Relaxed structures: Y2Sc3In3N8

In Y2Sc3In3N8, one N atom in 16 (next to 1 In, 3 Sc and 2 Y) was replaced by C, O or P. All runs used one cell of 32 atoms, in which the atoms and the lattice relaxed.

Y2Sc3In3N8 (Cmm2), relaxed in r2SCAN+D3(BJ)-ATM:
{"group": "Cmm2", "cell": {"a": 6.631, "b": 9.222, "c": 6.605}, "sites": [["In", "2a", 0, 0, 0.5087], ["In", "4c", 0.25, 0.25, 0.2473], ["N", "4d", 0.2418, 0.5, 0.7603], ["N", "4d", 0.2446, 0.5, 0.2461], ["N", "4e", 0, 0.2441, 0.5065], ["N", "4e", 0, 0.2565, 0.9842], ["Sc", "2b", 0, 0.5, 0.9931], ["Sc", "4c", 0.25, 0.25, 0.7534], ["Y", "2a", 0, 0, 0.0047], ["Y", "2b", 0, 0.5, 0.4977]]}

Y2Sc3In3N8 (Cmm2), relaxed in HSE06:
{"group": "Cmm2", "cell": {"a": 6.626, "b": 9.213, "c": 6.602}, "sites": [["In", "2a", 0, 0, 0.5089], ["In", "4c", 0.25, 0.25, 0.2473], ["N", "4d", 0.242, 0.5, 0.7599], ["N", "4d", 0.2446, 0.5, 0.246], ["N", "4e", 0, 0.244, 0.5066], ["N", "4e", 0, 0.2564, 0.9847], ["Sc", "2b", 0, 0.5, 0.9932], ["Sc", "4c", 0.25, 0.25, 0.7533], ["Y", "2a", 0, 0, 0.0048], ["Y", "2b", 0, 0.5, 0.4975]]}

C substituting for N (next to 1 In, 3 Sc and 2 Y) in Y2Sc3In3N8 (Cmm2), 1 in 16, spin-polarized, relaxed in r2SCAN:
32
Lattice="6.6467 0 -0.0221 -3.3014 -4.6567 -6.6056 3.3453 4.6567 -6.6277" pbc="T T T"
Y 0.055 0 -13.189
N 1.72 0 -11.613
N 4.987 0 -11.634
Y 3.363 0 -9.952
N 0.04 -2.272 -9.886
In 6.667 0 -9.893
N 6.686 2.272 -9.908
Sc 1.682 -2.279 -8.252
Sc 1.682 2.279 -8.252
Sc 5.011 2.33 -8.264
Sc -1.635 -2.33 -8.241
N 1.741 0 -8.208
N 4.963 0 -8.225
N 0.011 -2.372 -6.705
N 3.351 -2.267 -6.735
Sc 3.359 0 -6.671
N 3.351 2.267 -6.735
N 6.657 2.372 -6.727
Y 6.662 0 -6.593
In 1.671 -2.335 -4.989
In 5.004 -2.316 -4.989
N 1.729 0 -4.993
N 4.947 0 -5.024
In 5.004 2.316 -4.989
In 8.318 2.335 -5.011
Y 3.311 0 -3.353
N 0.042 -2.297 -3.289
N 6.688 2.297 -3.311
In 6.635 0 -3.24
N 1.741 0 -1.582
C 4.958 0 -1.624
Sc 3.297 0 -0.033

C substituting for N (next to 1 In, 3 Sc and 2 Y) in Y2Sc3In3N8 (Cmm2), 1 in 16, spin-polarized, relaxed in PBEsol:
32
Lattice="6.615 0 -0.0198 -3.2878 -4.6282 -6.5714 3.3272 4.6282 -6.5913" pbc="T T T"
Y 0.052 0 -13.114
N 1.717 0 -11.551
N 4.954 0 -11.571
Y 3.342 0 -9.896
N 0.034 -2.265 -9.83
In 6.633 0 -9.825
N 6.649 2.265 -9.85
Sc -1.629 -2.317 -8.196
Sc 1.671 -2.277 -8.206
N 1.736 0 -8.153
N 4.933 0 -8.172
Sc 1.671 2.277 -8.206
Sc 4.986 2.317 -8.215
N 0.009 -2.354 -6.686
N 3.336 -2.258 -6.713
N 3.336 2.258 -6.713
N 6.624 2.354 -6.705
Sc 3.338 0 -6.639
Y 6.628 0 -6.552
In 1.662 -2.32 -4.967
In 4.979 -2.301 -4.964
N 1.728 0 -4.979
N 4.915 0 -5
In 4.979 2.301 -4.964
In 8.277 2.32 -4.987
N 0.04 -2.288 -3.266
Y 3.294 0 -3.335
N 6.655 2.288 -3.286
In 6.588 0 -3.197
N 1.736 0 -1.566
C 4.922 0 -1.597
Sc 3.291 0 -0.04

C substituting for N (next to 1 In, 3 Sc and 2 Y) in Y2Sc3In3N8 (Cmm2), 1 in 16, spin-polarized, relaxed in r2SCAN+D3(BJ)-ATM:
32
Lattice="6.6294 0 -0.0211 -3.2937 -4.6459 -6.5883 3.3357 4.6459 -6.6094" pbc="T T T"
Y 0.053 0 -13.154
N 1.713 0 -11.581
N 4.971 0 -11.602
N 0.037 -2.267 -9.859
Y 3.352 0 -9.924
In 6.649 0 -9.865
N 6.667 2.267 -9.88
Sc -1.632 -2.324 -8.221
Sc 1.677 -2.275 -8.231
N 1.735 0 -8.186
N 4.949 0 -8.202
Sc 1.677 2.275 -8.231
Sc 4.998 2.324 -8.242
N 0.009 -2.367 -6.687
N 3.341 -2.262 -6.715
Sc 3.349 0 -6.651
N 3.341 2.262 -6.715
N 6.639 2.367 -6.708
Y 6.644 0 -6.575
In 1.667 -2.33 -4.976
In 4.991 -2.311 -4.976
N 1.723 0 -4.978
N 4.933 0 -5.01
In 4.991 2.311 -4.976
In 8.296 2.33 -4.997
N 0.04 -2.292 -3.28
Y 3.304 0 -3.342
N 6.67 2.292 -3.301
In 6.619 0 -3.232
N 1.735 0 -1.578
C 4.945 0 -1.619
Sc 3.289 0 -0.03

C substituting for N (next to 1 In, 3 Sc and 2 Y) in Y2Sc3In3N8 (Cmm2), 1 in 16, spin-polarized, relaxed in HSE06:
32
Lattice="6.6251 0 -0.02 -3.2927 -4.6413 -6.5863 3.3324 4.6413 -6.6063" pbc="T T T"
Y 0.051 0 -13.149
N 1.71 0 -11.578
N 4.967 0 -11.598
N 0.037 -2.264 -9.854
Y 3.35 0 -9.922
In 6.642 0 -9.861
N 6.662 2.264 -9.874
Sc -1.632 -2.321 -8.219
Sc 1.675 -2.267 -8.229
N 1.731 0 -8.185
N 4.946 0 -8.2
Sc 1.675 2.267 -8.229
Sc 4.993 2.321 -8.239
N 0.007 -2.364 -6.68
N 3.335 -2.26 -6.709
N 3.335 2.26 -6.709
N 6.632 2.364 -6.7
Sc 3.346 0 -6.645
Y 6.637 0 -6.57
In 1.664 -2.327 -4.974
In 4.987 -2.309 -4.972
N 1.721 0 -4.975
N 4.929 0 -5.006
In 4.987 2.309 -4.972
In 8.289 2.327 -4.994
N 0.04 -2.289 -3.278
Y 3.301 0 -3.341
N 6.665 2.289 -3.298
In 6.619 0 -3.233
N 1.733 0 -1.58
C 4.945 0 -1.623
Sc 3.281 0 -0.025

O substituting for N (next to 1 In, 3 Sc and 2 Y) in Y2Sc3In3N8 (Cmm2), 1 in 16, relaxed in r2SCAN:
32
Lattice="6.64 0 -0.0315 -3.2887 -4.6179 -6.6214 3.3513 4.6179 -6.6529" pbc="T T T"
Y 6.697 0 -13.295
N 1.748 0 -11.676
N 4.994 0 -11.676
Y 3.376 0 -9.983
N 0.045 -2.252 -9.909
In 6.668 0 -9.937
N 6.685 2.252 -9.94
Sc 5.014 -2.309 -8.289
Sc 1.698 -2.237 -8.278
N 1.75 0 -8.252
N 4.963 0 -8.259
Sc 1.698 2.237 -8.278
Sc 5.014 2.309 -8.289
N 3.341 -2.252 -6.759
N 3.341 2.252 -6.759
N 6.685 2.373 -6.776
N 0.045 -2.373 -6.744
Sc 3.372 0 -6.695
Y 6.666 0 -6.645
In 1.697 -2.318 -5.017
In 5.001 -2.307 -5.006
N 1.741 0 -4.999
N 4.992 0 -4.995
In 1.697 2.318 -5.017
In 5.001 2.307 -5.006
In 0.119 0 -3.355
N -0.018 -2.231 -3.252
Y 3.352 0 -3.334
N 6.622 2.231 -3.283
N 1.712 0 -1.614
O 4.896 0 -1.588
Sc 3.268 0 -0.021

O substituting for N (next to 1 In, 3 Sc and 2 Y) in Y2Sc3In3N8 (Cmm2), 1 in 16, relaxed in PBEsol:
32
Lattice="6.606 0 -0.0314 -3.2718 -4.5915 -6.5897 3.3342 4.5915 -6.6211" pbc="T T T"
Y 6.662 0 -13.228
N 1.744 0 -11.625
N 4.962 0 -11.625
N 0.042 -2.245 -9.853
Y 3.358 0 -9.935
In 6.634 0 -9.878
N 6.648 2.245 -9.884
Sc 4.99 -2.295 -8.248
Sc 1.69 -2.225 -8.236
N 1.748 0 -8.205
N 4.932 0 -8.211
Sc 1.69 2.225 -8.236
Sc 4.99 2.295 -8.248
N 6.65 2.356 -6.759
N 0.044 -2.356 -6.728
N 3.324 -2.241 -6.741
Sc 3.356 0 -6.665
N 3.324 2.241 -6.741
Y 6.633 0 -6.609
In 1.687 -2.305 -4.995
In 4.975 -2.295 -4.987
N 1.738 0 -4.979
N 4.962 0 -4.975
In 1.687 2.305 -4.995
In 4.975 2.295 -4.987
In 0.123 0 -3.333
Y 3.337 0 -3.317
N 6.585 2.225 -3.26
N -0.021 -2.225 -3.228
N 1.71 0 -1.598
O 4.866 0 -1.573
Sc 3.253 0 -0.025

O substituting for N (next to 1 In, 3 Sc and 2 Y) in Y2Sc3In3N8 (Cmm2), 1 in 16, relaxed in r2SCAN+D3(BJ)-ATM:
32
Lattice="6.6219 0 -0.0298 -3.2813 -4.6082 -6.6022 3.3406 4.6082 -6.632" pbc="T T T"
Y 6.676 0 -13.253
N 1.739 0 -11.639
N 4.977 0 -11.64
Y 3.364 0 -9.951
N 0.043 -2.247 -9.88
In 6.648 0 -9.906
N 6.665 2.247 -9.91
Sc 4.999 -2.304 -8.263
Sc 1.692 -2.233 -8.253
Sc 1.692 2.233 -8.253
Sc 4.999 2.304 -8.263
N 1.744 0 -8.228
N 4.949 0 -8.234
N 6.665 2.369 -6.752
N 0.043 -2.369 -6.722
N 3.331 -2.247 -6.735
Sc 3.361 0 -6.672
N 3.331 2.247 -6.735
Y 6.647 0 -6.623
In 1.69 -2.313 -5
In 4.986 -2.302 -4.992
N 1.735 0 -4.984
N 4.977 0 -4.978
In 1.69 2.313 -5
In 4.986 2.302 -4.992
In 0.116 0 -3.343
Y 3.342 0 -3.323
N 6.603 2.227 -3.274
N -0.018 -2.227 -3.244
N 1.707 0 -1.609
O 4.885 0 -1.585
Sc 3.26 0 -0.019

O substituting for N (next to 1 In, 3 Sc and 2 Y) in Y2Sc3In3N8 (Cmm2), 1 in 16, relaxed in HSE06:
32
Lattice="6.6268 0 -0.0319 -3.2817 -4.6016 -6.6085 3.3451 4.6016 -6.6404" pbc="T T T"
Y 6.688 0 -13.266
N 1.742 0 -11.653
N 4.987 0 -11.654
Y 3.37 0 -9.969
N 0.045 -2.245 -9.887
In 6.654 0 -9.917
N 6.672 2.245 -9.919
Sc 5.005 -2.302 -8.281
Sc 1.694 -2.226 -8.267
Sc 1.694 2.226 -8.267
Sc 5.005 2.302 -8.281
N 1.744 0 -8.235
N 4.956 0 -8.241
N 6.672 2.366 -6.762
N 0.045 -2.366 -6.73
N 3.333 -2.242 -6.744
Sc 3.366 0 -6.677
N 3.333 2.242 -6.744
Y 6.651 0 -6.628
In 1.697 -2.311 -5.012
In 4.994 -2.3 -4.998
N 1.736 0 -4.99
N 4.983 0 -4.987
In 1.697 2.311 -5.012
In 4.994 2.3 -4.998
In 0.126 0 -3.355
Y 3.347 0 -3.332
N 6.606 2.223 -3.275
N -0.021 -2.223 -3.243
N 1.706 0 -1.608
O 4.882 0 -1.577
Sc 3.266 0 -0.018

P substituting for N (next to 1 In, 3 Sc and 2 Y) in Y2Sc3In3N8 (Cmm2), 1 in 16, relaxed in r2SCAN:
32
Lattice="6.7586 0 0.0481 -3.4272 -4.6713 -6.7305 3.3314 4.6713 -6.6825" pbc="T T T"
Sc 3.165 0 -13.347
Y -0.007 0 -13.244
N 1.694 0 -11.712
N 4.97 0 -11.713
N -0.055 -2.255 -10.034
Y 3.344 0 -10.045
N 6.704 2.255 -9.986
In 6.639 0 -9.948
Sc 4.971 -2.349 -8.307
Sc 1.573 -2.182 -8.326
N 1.673 0 -8.3
N 4.944 0 -8.279
Sc 1.573 2.182 -8.326
Sc 4.971 2.349 -8.307
N -0.071 -2.374 -6.805
N 3.341 -2.259 -6.772
N 3.341 2.259 -6.772
N 6.687 2.374 -6.757
Sc 3.351 0 -6.731
Y 6.645 0 -6.613
In 1.654 -2.374 -5.083
N 1.631 0 -5.08
N 4.911 0 -5.1
In 8.413 2.374 -5.035
In 5.059 -2.294 -4.94
In 5.059 2.294 -4.94
Y 3.24 0 -3.451
N 0.068 -2.308 -3.361
In 0.12 0 -3.362
N 6.827 2.308 -3.313
N 1.761 0 -1.569
P 5.071 0 -1.646

P substituting for N (next to 1 In, 3 Sc and 2 Y) in Y2Sc3In3N8 (Cmm2), 1 in 16, relaxed in PBEsol:
32
Lattice="6.7259 0 0.0471 -3.4099 -4.6429 -6.6921 3.316 4.6429 -6.645" pbc="T T T"
Sc 3.151 0 -13.271
Y -0.008 0 -13.163
N 4.937 0 -11.654
N 1.692 0 -11.646
N -0.052 -2.251 -9.969
Y 3.327 0 -9.986
In 6.605 0 -9.882
N 6.674 2.251 -9.922
Sc 4.944 -2.336 -8.257
Sc 1.559 -2.17 -8.279
Sc 1.559 2.17 -8.279
Sc 4.944 2.336 -8.257
N 1.67 0 -8.245
N 4.914 0 -8.225
N -0.068 -2.357 -6.784
N 3.328 -2.251 -6.747
Sc 3.326 0 -6.699
N 3.328 2.251 -6.747
N 6.658 2.357 -6.737
Y 6.609 0 -6.572
In 1.651 -2.358 -5.062
N 1.63 0 -5.061
N 4.878 0 -5.076
In 8.377 2.358 -5.015
In 5.038 -2.278 -4.912
In 5.038 2.278 -4.912
Y 3.223 0 -3.43
N 0.075 -2.298 -3.336
In 0.13 0 -3.333
N 6.801 2.298 -3.289
P 5.045 0 -1.632
N 1.759 0 -1.55

P substituting for N (next to 1 In, 3 Sc and 2 Y) in Y2Sc3In3N8 (Cmm2), 1 in 16, relaxed in r2SCAN+D3(BJ)-ATM:
32
Lattice="6.7378 0 0.0487 -3.4174 -4.6609 -6.7112 3.3204 4.6609 -6.6624" pbc="T T T"
Sc 3.157 0 -13.302
Y -0.008 0 -13.206
N 1.683 0 -11.672
N 4.947 0 -11.683
N -0.06 -2.252 -10.004
Y 3.334 0 -10.012
N 6.678 2.252 -9.956
In 6.622 0 -9.918
Sc 4.96 -2.346 -8.284
Sc 1.574 -2.179 -8.305
N 1.667 0 -8.277
N 4.93 0 -8.255
Sc 1.574 2.179 -8.305
Sc 4.96 2.346 -8.284
N -0.073 -2.369 -6.783
N 3.329 -2.254 -6.75
N 3.329 2.254 -6.75
Sc 3.339 0 -6.71
N 6.665 2.369 -6.735
Y 6.626 0 -6.595
In 1.648 -2.368 -5.068
N 1.628 0 -5.068
N 4.9 0 -5.08
In 8.386 2.368 -5.019
In 5.042 -2.289 -4.928
In 5.042 2.289 -4.928
In 0.114 0 -3.357
Y 3.228 0 -3.439
N 0.063 -2.303 -3.348
N 6.8 2.303 -3.3
N 1.754 0 -1.564
P 5.053 0 -1.638

P substituting for N (next to 1 In, 3 Sc and 2 Y) in Y2Sc3In3N8 (Cmm2), 1 in 16, relaxed in HSE06:
32
Lattice="6.7354 0 0.053 -3.4204 -4.6572 -6.7112 3.3149 4.6572 -6.6582" pbc="T T T"
Sc 3.145 0 -13.296
Y -0.017 0 -13.204
N 1.674 0 -11.672
N 4.94 0 -11.677
N -0.065 -2.247 -10.002
Y 3.329 0 -10.012
In 6.611 0 -9.911
N 6.671 2.247 -9.949
Sc 4.958 -2.341 -8.279
Sc 1.575 -2.173 -8.302
N 1.66 0 -8.275
N 4.925 0 -8.252
Sc 1.575 2.173 -8.302
Sc 4.958 2.341 -8.279
N -0.081 -2.366 -6.776
N 3.318 -2.252 -6.746
Sc 3.338 0 -6.704
N 3.318 2.252 -6.746
N 6.654 2.366 -6.723
Y 6.62 0 -6.585
In 1.641 -2.368 -5.067
N 1.618 0 -5.057
N 4.887 0 -5.083
In 8.376 2.368 -5.014
In 5.037 -2.284 -4.919
In 5.037 2.284 -4.919
Y 3.229 0 -3.439
N 0.059 -2.303 -3.347
In 0.123 0 -3.343
N 6.795 2.303 -3.294
N 1.752 0 -1.567
P 5.049 0 -1.637
